Relaxed structures: MgCdSe2

One point defect at a time was put into MgCdSe2: Mg vacancy; Se-on-Mg antisite; H interstitial. The perfect cell has 36 atoms. Its lattice was held, and the atoms relaxed.

A neutral Mg vacancy in MgCdSe2 (P3m1), 36-atom cell, spin-polarized, relaxed in r2SCAN:
{"group": "R3m", "cell": {"a": 12.842, "c": 20.852}, "sites": [["Cd", "9b", 0.2129, 0.1064, 0.2765], ["Cd", "9b", 0.2206, 0.1103, 0.9486], ["Cd", "9b", 0.2218, 0.4437, 0.2792], ["Mg", "3a", 0, 0, 0.4434], ["Mg", "3a", 0, 0, 0.7762], ["Mg", "18c", 0.0001, 0.3347, 0.7768], ["Se", "3a", 0, 0, 0.222], ["Se", "3a", 0, 0, 0.5675], ["Se", "3a", 0, 0, 0.9003], ["Se", "9b", 0.2203, 0.4406, 0.7403], ["Se", "9b", 0.2206, 0.1103, 0.4048], ["Se", "9b", 0.2221, 0.4443, 0.4064], ["Se", "18c", 0.0004, 0.3342, 0.5679]]}

A neutral Mg vacancy in MgCdSe2 (P3m1), 36-atom cell, spin-polarized, relaxed in PBE:
{"group": "R3m", "cell": {"a": 12.962, "c": 21.03}, "sites": [["Cd", "9b", 0.2126, 0.1063, 0.9436], ["Cd", "9b", 0.2212, 0.1106, 0.6155], ["Cd", "9b", 0.2218, 0.4435, 0.9456], ["Mg", "3a", 0, 0, 0.1101], ["Mg", "3a", 0, 0, 0.443], ["Mg", "18c", 0.0004, 0.3344, 0.4432], ["Se", "3a", 0, 0, 0.2342], ["Se", "3a", 0, 0, 0.5672], ["Se", "3a", 0, 0, 0.889], ["Se", "9b", 0.2203, 0.4407, 0.407], ["Se", "9b", 0.2207, 0.1104, 0.0719], ["Se", "9b", 0.2222, 0.1111, 0.4063], ["Se", "18c", 0.0002, 0.3343, 0.2344]]}

A neutral Se-on-Mg antisite in MgCdSe2 (P3m1), 36-atom cell, relaxed in r2SCAN:
{"group": "R3m", "cell": {"a": 12.842, "c": 20.852}, "sites": [["Cd", "9b", 0.2137, 0.1068, 0.2839], ["Cd", "9b", 0.2214, 0.4428, 0.2791], ["Cd", "9b", 0.2218, 0.4436, 0.606], ["Mg", "3a", 0, 0, 0.4459], ["Mg", "3a", 0, 0, 0.7738], ["Mg", "18c", 0.0001, 0.3315, 0.4466], ["Se", "3a", 0, 0, 0.0743], ["Se", "3a", 0, 0, 0.2379], ["Se", "3a", 0, 0, 0.57], ["Se", "3a", 0, 0, 0.8964], ["Se", "9b", 0.2173, 0.4345, 0.7342], ["Se", "9b", 0.2213, 0.4426, 0.407], ["Se", "9b", 0.2218, 0.4436, 0.0777], ["Se", "18c", 0.0047, 0.3367, 0.9023]]}

A neutral Se-on-Mg antisite in MgCdSe2 (P3m1), 36-atom cell, relaxed in PBE:
{"group": "R3m", "cell": {"a": 12.962, "c": 21.03}, "sites": [["Cd", "9b", 0.2128, 0.1064, 0.9508], ["Cd", "9b", 0.2214, 0.4428, 0.2723], ["Cd", "9b", 0.2214, 0.4429, 0.9457], ["Mg", "3a", 0, 0, 0.1127], ["Mg", "3a", 0, 0, 0.4411], ["Mg", "18c", 0.0002, 0.3316, 0.1132], ["Se", "3a", 0, 0, 0.2367], ["Se", "3a", 0, 0, 0.5638], ["Se", "3a", 0, 0, 0.7413], ["Se", "3a", 0, 0, 0.9038], ["Se", "9b", 0.2176, 0.4352, 0.4007], ["Se", "9b", 0.2214, 0.4429, 0.0737], ["Se", "9b", 0.2219, 0.4438, 0.7445], ["Se", "18c", 0.005, 0.337, 0.5689]]}

A neutral H interstitial in MgCdSe2 (P3m1), 36-atom cell, spin-polarized, relaxed in r2SCAN:
37
Lattice="-6.4208 3.707 -6.9507 0 -7.4141 -6.9507 -6.4208 -3.707 6.9507" pbc="T T T"
Cd -6.45 -3.589 -10.355
Se -6.487 -3.753 -7.728
Mg -6.413 1.24 -7.124
Mg -6.503 -6.226 -6.951
Mg -2.207 -6.206 -6.973
Mg -8.617 -2.491 -6.971
Mg -4.337 -2.515 -6.973
Mg -10.792 -6.192 -6.922
Se -5.953 1.506 -4.602
Se -10.711 -6.159 -4.365
Se -6.455 -6.198 -4.377
Se -2.204 -6.212 -4.388
Se -8.593 -2.514 -4.405
Se -4.341 -2.51 -4.388
H -7.274 0.743 -3.932
Cd -10.729 -3.709 -3.475
Cd -8.594 -7.433 -3.442
Cd -4.339 -7.448 -3.423
Cd -6.48 -3.741 -3.423
Cd -2.198 -3.741 -3.448
Cd -4.193 -0.084 -3.404
Cd -8.81 -0.144 -3.271
Se -8.616 -7.446 -0.783
Se -4.334 -7.437 -0.777
Se -10.721 -3.77 -0.829
Se -6.467 -3.742 -0.777
Se -2.167 -3.722 -0.783
Se -4.354 -0.034 -0.777
Se -8.67 -0.063 -0.638
Mg -6.477 -6.211 -0.008
Mg -8.618 -2.543 0.029
Mg -4.326 -2.51 -0.02
Se -4.334 -2.478 2.546
Se -6.476 -6.211 2.573
Se -8.549 -2.489 2.586
Cd -6.437 -3.73 3.476
Se -6.485 -3.692 6.122

A neutral H interstitial in MgCdSe2 (P3m1), 36-atom cell, spin-polarized, relaxed in PBE:
37
Lattice="-6.4808 3.7417 -7.0099 0 -7.4834 -7.0099 -6.4808 -3.7417 7.0099" pbc="T T T"
Cd -6.516 -3.618 -10.435
Se -6.538 -3.78 -7.786
Mg -6.473 1.252 -7.194
Mg -6.547 -6.275 -7.006
Mg -2.217 -6.26 -7.027
Mg -10.881 -6.249 -6.988
Mg -8.694 -2.514 -7.032
Mg -4.37 -2.532 -7.027
Se -6.048 1.497 -4.622
Se -6.513 -6.255 -4.411
Se -2.223 -6.265 -4.421
Se -10.813 -6.238 -4.405
Se -8.675 -2.558 -4.442
Se -4.377 -2.534 -4.421
H -7.366 0.736 -4.042
Cd -8.665 -7.497 -3.46
Cd -10.832 -3.763 -3.506
Cd -2.212 -3.771 -3.476
Cd -4.377 -7.51 -3.447
Cd -6.532 -3.777 -3.447
Cd -4.231 -0.092 -3.426
Cd -8.934 -0.169 -3.311
Se -8.69 -7.511 -0.78
Se -4.372 -7.505 -0.779
Se -10.817 -3.798 -0.833
Se -6.525 -3.776 -0.779
Se -2.186 -3.756 -0.786
Se -4.382 -0.031 -0.776
Se -8.731 -0.052 -0.66
Mg -6.532 -6.266 0
Mg -8.692 -2.557 0.022
Mg -4.364 -2.531 -0.022
Se -6.529 -6.264 2.602
Se -8.649 -2.504 2.605
Se -4.393 -2.492 2.568
Cd -6.515 -3.757 3.504
Se -6.538 -3.727 6.177
